Relaxed structures: C6H5NO3

In C6H5NO3 at 1 GPa, every N atom was replaced by P, As or Sb. Each began in the structure of C6H5NO3, and the atoms and the lattice relaxed at 1 GPa within its symmetry.

C6H5NO3 (P21/m), at 1 GPa, relaxed in HSE06+D3 (VASP):
{"group": "P2_1/m", "cell": {"a": 6.69, "b": 5.86, "c": 7.698, "beta": 112.93}, "sites": [["C", "2e", 0.0199, 0.25, 0.3915], ["C", "2e", 0.0386, 0.25, 0.09], ["C", "2e", 0.0857, 0.75, 0.8026], ["C", "2e", 0.2433, 0.25, 0.4752], ["C", "2e", 0.2613, 0.25, 0.1767], ["C", "2e", 0.3566, 0.25, 0.6852], ["H", "2e", 0.0332, 0.75, 0.0619], ["H", "2e", 0.0684, 0.75, 0.5175], ["H", "2e", 0.2606, 0.75, 0.8691], ["H", "2e", 0.3656, 0.25, 0.0996], ["H", "2e", 0.3918, 0.75, 0.3673], ["N", "2e", 0.3601, 0.25, 0.3649], ["O", "2e", 0.2529, 0.25, 0.7843], ["O", "2e", 0.4257, 0.75, 0.5596], ["O", "2e", 0.4308, 0.75, 0.248]]}

C6H5PO3 (P21/m), at 1 GPa, relaxed in HSE06+D3 (VASP):
{"group": "P2_1/m", "cell": {"a": 6.831, "b": 6.154, "c": 8.065, "beta": 114.73}, "sites": [["C", "2e", 0.0305, 0.75, 0.8396], ["C", "2e", 0.1129, 0.25, 0.0784], ["C", "2e", 0.3362, 0.25, 0.1696], ["C", "2e", 0.3455, 0.25, 0.4772], ["C", "2e", 0.445, 0.25, 0.3574], ["C", "2e", 0.4763, 0.25, 0.6763], ["H", "2e", 0.0382, 0.25, 0.9305], ["H", "2e", 0.2023, 0.75, 0.923], ["H", "2e", 0.2118, 0.25, 0.7087], ["H", "2e", 0.38, 0.75, 0.5792], ["H", "2e", 0.4279, 0.25, 0.0883], ["O", "2e", 0.0392, 0.75, 0.4901], ["O", "2e", 0.329, 0.75, 0.2556], ["O", "2e", 0.3686, 0.25, 0.7822], ["P", "2e", 0.0742, 0.25, 0.3881]]}

C6H5PO3 (P21/m), at 1 GPa, relaxed in rVV10 (our DFT code):
{"group": "P2_1/m", "cell": {"a": 6.855, "b": 6.029, "c": 8.072, "beta": 114.55}, "sites": [["C", "2e", 0.038, 0.75, 0.8417], ["C", "2e", 0.1069, 0.25, 0.0765], ["C", "2e", 0.3307, 0.25, 0.1688], ["C", "2e", 0.3402, 0.25, 0.4788], ["C", "2e", 0.4395, 0.25, 0.3577], ["C", "2e", 0.4713, 0.25, 0.6781], ["H", "2e", 0.0332, 0.25, 0.928], ["H", "2e", 0.2057, 0.25, 0.7138], ["H", "2e", 0.2101, 0.75, 0.9255], ["H", "2e", 0.3852, 0.75, 0.5792], ["H", "2e", 0.4235, 0.25, 0.0874], ["O", "2e", 0.0494, 0.75, 0.4872], ["O", "2e", 0.3331, 0.75, 0.2534], ["O", "2e", 0.3637, 0.25, 0.7877], ["P", "2e", 0.0662, 0.25, 0.3887]]}

C6H5PO3 (P21/m), at 1 GPa, relaxed in r2SCAN+D3(BJ) (our DFT code):
{"group": "P2_1/m", "cell": {"a": 6.82, "b": 6.015, "c": 8.05, "beta": 114.63}, "sites": [["C", "2e", 0.0327, 0.75, 0.8414], ["C", "2e", 0.1108, 0.25, 0.0758], ["C", "2e", 0.3346, 0.25, 0.1667], ["C", "2e", 0.3457, 0.25, 0.4759], ["C", "2e", 0.4445, 0.25, 0.3549], ["C", "2e", 0.479, 0.25, 0.6748], ["H", "2e", 0.0359, 0.25, 0.9277], ["H", "2e", 0.2048, 0.75, 0.9248], ["H", "2e", 0.2162, 0.25, 0.7109], ["H", "2e", 0.3805, 0.75, 0.5821], ["H", "2e", 0.4263, 0.25, 0.085], ["O", "2e", 0.0404, 0.75, 0.4886], ["O", "2e", 0.3264, 0.75, 0.2588], ["O", "2e", 0.3731, 0.25, 0.7836], ["P", "2e", 0.0728, 0.25, 0.3878]]}

C6H5AsO3 (P21/m), at 1 GPa, relaxed in HSE06+D3 (VASP):
{"group": "P2_1/m", "cell": {"a": 6.929, "b": 6.122, "c": 8.093, "beta": 114.45}, "sites": [["As", "2e", 0.0811, 0.25, 0.3924], ["C", "2e", 0.0247, 0.75, 0.8504], ["C", "2e", 0.1258, 0.25, 0.0782], ["C", "2e", 0.3459, 0.25, 0.172], ["C", "2e", 0.3661, 0.25, 0.4831], ["C", "2e", 0.4569, 0.25, 0.3588], ["C", "2e", 0.4918, 0.25, 0.6804], ["H", "2e", 0.0588, 0.25, 0.931], ["H", "2e", 0.1926, 0.75, 0.9359], ["H", "2e", 0.2281, 0.25, 0.7134], ["H", "2e", 0.3707, 0.75, 0.5823], ["H", "2e", 0.436, 0.25, 0.0903], ["O", "2e", 0.0282, 0.75, 0.4601], ["O", "2e", 0.3164, 0.75, 0.2513], ["O", "2e", 0.3839, 0.25, 0.785]]}

C6H5AsO3 (P21/m), at 1 GPa, relaxed in rVV10 (our DFT code):
{"group": "P2_1/m", "cell": {"a": 6.926, "b": 6.005, "c": 8.099, "beta": 114.14}, "sites": [["As", "2e", 0.0756, 0.25, 0.3916], ["C", "2e", 0.0307, 0.75, 0.8548], ["C", "2e", 0.1217, 0.25, 0.0739], ["C", "2e", 0.3429, 0.25, 0.1679], ["C", "2e", 0.3651, 0.25, 0.4821], ["C", "2e", 0.4548, 0.25, 0.3555], ["C", "2e", 0.4925, 0.25, 0.6791], ["H", "2e", 0.055, 0.25, 0.9261], ["H", "2e", 0.1994, 0.75, 0.9396], ["H", "2e", 0.2283, 0.25, 0.7179], ["H", "2e", 0.372, 0.75, 0.5866], ["H", "2e", 0.4337, 0.25, 0.0856], ["O", "2e", 0.0351, 0.75, 0.4574], ["O", "2e", 0.3142, 0.75, 0.2537], ["O", "2e", 0.3858, 0.25, 0.7887]]}

C6H5AsO3 (P21/m), at 1 GPa, relaxed in r2SCAN+D3(BJ) (our DFT code):
{"group": "P2_1/m", "cell": {"a": 6.888, "b": 5.986, "c": 8.071, "beta": 114.29}, "sites": [["As", "2e", 0.0813, 0.25, 0.3918], ["C", "2e", 0.0262, 0.75, 0.8523], ["C", "2e", 0.1246, 0.25, 0.0749], ["C", "2e", 0.3462, 0.25, 0.1679], ["C", "2e", 0.3685, 0.25, 0.4809], ["C", "2e", 0.4587, 0.25, 0.3551], ["C", "2e", 0.4976, 0.25, 0.6779], ["H", "2e", 0.0566, 0.25, 0.9274], ["H", "2e", 0.1951, 0.75, 0.9372], ["H", "2e", 0.2351, 0.25, 0.7153], ["H", "2e", 0.3681, 0.75, 0.5866], ["H", "2e", 0.4363, 0.25, 0.0855], ["O", "2e", 0.0269, 0.75, 0.4595], ["O", "2e", 0.3099, 0.75, 0.2562], ["O", "2e", 0.3917, 0.25, 0.786]]}
